Relaxed structures: Mg2Ge

One point defect at a time was put into Mg2Ge: Mg vacancy; Ge vacancy; Ge interstitial. The perfect cell has 24 atoms. Its lattice was held, and the atoms relaxed.

A neutral Ge interstitial in Mg2Ge (Fm-3m), 24-atom cell, relaxed in PBEsol (Quantum ESPRESSO):
{"group": "Fm-3m", "cell": {"a": 12.725}, "sites": [["Ge", "4b", 0, 0, 0.5], ["Ge", "8c", 0.25, 0.25, 0.25], ["Ge", "24e", 0, 0, 0.2501], ["Mg", "32f", 0.1235, 0.1235, 0.1235], ["Mg", "32f", 0.128, 0.128, 0.372]]}
